Relaxed structures: NbMoSe4

In NbMoSe4, every Mo atom was replaced by V, W or Re. Each began in the structure of NbMoSe4, and the atoms and the lattice relaxed within its symmetry.

NbMoSe4 (Pm), relaxed in rVV10 (our DFT code):
{"group": "Pm", "cell": {"a": 5.964, "b": 3.442, "c": 6.702, "beta": 107.58}, "sites": [["Mo", "1a", 0.6623, 0, 0.0004], ["Nb", "1b", 0.1725, 0.5, 0.0009], ["Se", "1a", 0.2461, 0, 0.7331], ["Se", "1a", 0.4272, 0, 0.2668], ["Se", "1b", 0.742, 0.5, 0.7412], ["Se", "1b", 0.9174, 0.5, 0.2595]]}

NbMoSe4 (Pm), relaxed in HSE06+D3(BJ) (our DFT code):
{"group": "Pm", "cell": {"a": 5.746, "b": 3.318, "c": 6.365, "beta": 107.79}, "sites": [["Mo", "1a", 0.6583, 0, 0.0003], ["Nb", "1b", 0.1763, 0.5, 0.0012], ["Se", "1a", 0.242, 0, 0.7214], ["Se", "1a", 0.4309, 0, 0.2786], ["Se", "1b", 0.7403, 0.5, 0.7343], ["Se", "1b", 0.9195, 0.5, 0.2661]]}

NbMoSe4 (Pm), relaxed in vdW-DF (SIESTA):
{"group": "Pm", "cell": {"a": 6.063, "b": 3.5, "c": 7.136, "beta": 106.64}, "sites": [["Mo", "1a", 0.6632, 0, 0.0003], ["Nb", "1b", 0.1718, 0.5, 0.0005], ["Se", "1a", 0.2517, 0, 0.7497], ["Se", "1a", 0.4206, 0, 0.2507], ["Se", "1b", 0.7476, 0.5, 0.7554], ["Se", "1b", 0.9125, 0.5, 0.2453]]}

NbVSe4 (Pm), spin-polarized, relaxed in rVV10 (our DFT code):
{"group": "Pm", "cell": {"a": 5.984, "b": 3.462, "c": 6.699, "beta": 107.48}, "sites": [["Nb", "1b", 0.1673, 0.5, 0.001], ["Se", "1a", 0.253, 0, 0.7375], ["Se", "1a", 0.4297, 0, 0.2619], ["Se", "1b", 0.7401, 0.5, 0.7462], ["Se", "1b", 0.9113, 0.5, 0.2548], ["V", "1a", 0.6659, 0, 0.0006]]}

NbVSe4 (Pm), spin-polarized, relaxed in HSE06+D3(BJ) (our DFT code):
{"group": "Pm", "cell": {"a": 5.78, "b": 3.355, "c": 6.452, "beta": 107.68}, "sites": [["Nb", "1b", 0.1675, 0.5, 0.0012], ["Se", "1a", 0.2489, 0, 0.7311], ["Se", "1a", 0.4314, 0, 0.2685], ["Se", "1b", 0.7385, 0.5, 0.7402], ["Se", "1b", 0.9144, 0.5, 0.2605], ["V", "1a", 0.6665, 0, 0.0004]]}

NbVSe4 (Pm), spin-polarized, relaxed in vdW-DF (SIESTA):
{"group": "Pm", "cell": {"a": 6.101, "b": 3.536, "c": 7.148, "beta": 106.54}, "sites": [["Nb", "1b", 0.1662, 0.5, 0.0005], ["Se", "1a", 0.2565, 0, 0.7539], ["Se", "1a", 0.4207, 0, 0.2465], ["Se", "1b", 0.7484, 0.5, 0.7596], ["Se", "1b", 0.9087, 0.5, 0.2411], ["V", "1a", 0.6668, 0, 0.0004]]}

NbWSe4 (Pm), relaxed in rVV10 (our DFT code):
{"group": "Pm", "cell": {"a": 5.946, "b": 3.435, "c": 6.758, "beta": 107.34}, "sites": [["Nb", "1b", 0.1772, 0.5, 0.0008], ["Se", "1a", 0.2458, 0, 0.7323], ["Se", "1a", 0.4273, 0, 0.2678], ["Se", "1b", 0.7435, 0.5, 0.7445], ["Se", "1b", 0.9164, 0.5, 0.2563], ["W", "1a", 0.6571, 0, 0.0003]]}

NbWSe4 (Pm), relaxed in HSE06+D3(BJ) (our DFT code):
{"group": "Pm", "cell": {"a": 5.744, "b": 3.316, "c": 6.415, "beta": 107.5}, "sites": [["Nb", "1b", 0.1791, 0.5, 0.0009], ["Se", "1a", 0.2423, 0, 0.7215], ["Se", "1a", 0.4299, 0, 0.2787], ["Se", "1b", 0.7425, 0.5, 0.7365], ["Se", "1b", 0.919, 0.5, 0.2641], ["W", "1a", 0.6546, 0, 0.0003]]}

NbWSe4 (Pm), relaxed in vdW-DF (SIESTA):
{"group": "Pm", "cell": {"a": 6.05, "b": 3.492, "c": 7.139, "beta": 106.62}, "sites": [["Nb", "1b", 0.1756, 0.5, 0.0005], ["Se", "1a", 0.251, 0, 0.7473], ["Se", "1a", 0.4219, 0, 0.2532], ["Se", "1b", 0.7478, 0.5, 0.7563], ["Se", "1b", 0.9122, 0.5, 0.2444], ["W", "1a", 0.6589, 0, 0.0003]]}

NbReSe4 (Pm), relaxed in rVV10 (our DFT code):
{"group": "Pm", "cell": {"a": 5.855, "b": 3.387, "c": 6.843, "beta": 107.05}, "sites": [["Nb", "1b", 0.1682, 0.5, 0.0005], ["Re", "1a", 0.6635, 0, 0.0003], ["Se", "1a", 0.25, 0, 0.7363], ["Se", "1a", 0.4308, 0, 0.2636], ["Se", "1b", 0.7401, 0.5, 0.7452], ["Se", "1b", 0.9148, 0.5, 0.256]]}

NbReSe4 (Pm), relaxed in HSE06+D3(BJ) (our DFT code):
{"group": "Pm", "cell": {"a": 5.648, "b": 3.263, "c": 6.522, "beta": 107.14}, "sites": [["Nb", "1b", 0.1674, 0.5, 0.0006], ["Re", "1a", 0.6642, 0, 0.0003], ["Se", "1a", 0.2482, 0, 0.728], ["Se", "1a", 0.4332, 0, 0.2716], ["Se", "1b", 0.7378, 0.5, 0.7374], ["Se", "1b", 0.9166, 0.5, 0.2641]]}

NbReSe4 (Pm), relaxed in vdW-DF (SIESTA):
{"group": "Pm", "cell": {"a": 5.951, "b": 3.441, "c": 7.246, "beta": 106.57}, "sites": [["Nb", "1b", 0.1677, 0.5, 0.0004], ["Re", "1a", 0.6635, 0, 0.0004], ["Se", "1a", 0.2526, 0, 0.7502], ["Se", "1a", 0.4262, 0, 0.2501], ["Se", "1b", 0.7443, 0.5, 0.7575], ["Se", "1b", 0.913, 0.5, 0.2434]]}

NbVSe4 (Pm), held on the lattice of NbMoSe4, spin-polarized, relaxed in r2SCAN+D3(BJ) (our DFT code):
{"group": "Pm", "cell": {"a": 5.874, "b": 3.39, "c": 6.636, "beta": 107.5}, "sites": [["Nb", "1b", 0.167, 0.5, 0.0009], ["Se", "1a", 0.2521, 0, 0.7385], ["Se", "1a", 0.4297, 0, 0.2612], ["Se", "1b", 0.7402, 0.5, 0.7468], ["Se", "1b", 0.9121, 0.5, 0.2541], ["V", "1a", 0.6662, 0, 0.0005]]}

NbVSe4 (Pm), held on the lattice of NbMoSe4, spin-polarized, relaxed in rVV10 (our DFT code):
{"group": "Pm", "cell": {"a": 5.964, "b": 3.442, "c": 6.702, "beta": 107.57}, "sites": [["Nb", "1b", 0.1672, 0.5, 0.001], ["Se", "1a", 0.2523, 0, 0.7369], ["Se", "1a", 0.4309, 0, 0.2626], ["Se", "1b", 0.7391, 0.5, 0.7456], ["Se", "1b", 0.9119, 0.5, 0.2553], ["V", "1a", 0.6659, 0, 0.0006]]}

NbVSe4 (Pm), held on the lattice of NbMoSe4, spin-polarized, relaxed in HSE06+D3(BJ) (our DFT code):
{"group": "Pm", "cell": {"a": 5.746, "b": 3.318, "c": 6.363, "beta": 107.79}, "sites": [["Nb", "1b", 0.1674, 0.5, 0.0014], ["Se", "1a", 0.248, 0, 0.7264], ["Se", "1a", 0.4332, 0, 0.2728], ["Se", "1b", 0.737, 0.5, 0.7362], ["Se", "1b", 0.9154, 0.5, 0.2647], ["V", "1a", 0.6663, 0, 0.0005]]}

NbVSe4 (Pm), held on the lattice of NbMoSe4, spin-polarized, relaxed in vdW-DF (SIESTA):
{"group": "Pm", "cell": {"a": 6.062, "b": 3.5, "c": 7.143, "beta": 106.74}, "sites": [["Nb", "1b", 0.1662, 0.5, 0.0005], ["Se", "1a", 0.2548, 0, 0.7522], ["Se", "1a", 0.4231, 0, 0.2481], ["Se", "1b", 0.7464, 0.5, 0.7584], ["Se", "1b", 0.9103, 0.5, 0.2424], ["V", "1a", 0.6665, 0, 0.0004]]}
